Relaxed structures: GaAlPSb

Films of GaAlPSb with (11-20) faces were cut to different thicknesses. Each has the bulk's composition, and bare surfaces. Indices refer to the conventional cell of the ordered crystal (P3m1). The in-plane lattice was held at the bulk's, and all atoms relaxed.

The (11-20) surface of GaAlPSb (P3m1), 12.3 Å film, relaxed in PBEsol (VASP):
24
Lattice="6.7763 0 0 0 7.0803 0 0 0 23.2192" pbc="T T F"
Sb 0.891 3.361 5.908
P 4.254 5.856 6.766
Al 6.516 5.421 7.01
Ga 3.151 3.847 7.174
Al 6.652 2.489 8.237
Sb 0.936 0.097 8.523
P 4.286 2.339 8.621
Ga 3.598 7.077 8.68
Sb 0.918 3.588 10.422
Ga 3.583 3.573 10.6
P 4.287 5.918 10.671
Al 6.672 5.996 10.652
P 4.287 2.378 12.548
Ga 3.583 0.032 12.62
Al 6.672 2.456 12.567
Sb 0.918 0.048 12.798
Ga 3.598 3.537 14.539
P 4.286 5.879 14.598
Sb 0.936 3.637 14.696
Al 6.652 6.029 14.983
Ga 3.151 0.307 16.045
Al 6.516 1.881 16.209
P 4.254 2.316 16.453
Sb 0.891 6.902 17.311

The (11-20) surface of GaAlPSb (P3m1), 16.4 Å film, relaxed in PBEsol (VASP):
32
Lattice="6.7763 0 0 0 7.0803 0 0 0 27.3069" pbc="T T F"
Sb 0.888 3.33 5.902
P 4.238 5.834 6.818
Al 6.506 5.39 6.992
Ga 3.123 3.827 7.222
Al 6.632 2.468 8.23
Sb 0.93 0.082 8.469
P 4.273 2.33 8.685
Ga 3.587 7.064 8.732
Sb 0.908 3.572 10.401
Al 6.655 5.976 10.581
Ga 3.568 3.576 10.666
P 4.277 5.92 10.732
Al 6.651 2.429 12.528
P 4.273 2.39 12.639
Sb 0.918 0.048 12.682
Ga 3.563 0.044 12.688
Sb 0.918 3.589 14.625
Ga 3.563 3.584 14.619
P 4.273 5.93 14.667
Al 6.651 5.97 14.779
Ga 3.568 0.036 16.641
P 4.277 2.38 16.575
Al 6.655 2.435 16.725
Sb 0.908 0.032 16.906
Ga 3.587 3.524 18.575
P 4.273 5.871 18.622
Sb 0.93 3.622 18.838
Al 6.632 6.008 19.077
Ga 3.123 0.287 20.085
Al 6.506 1.85 20.315
P 4.238 2.293 20.489
Sb 0.888 6.87 21.404
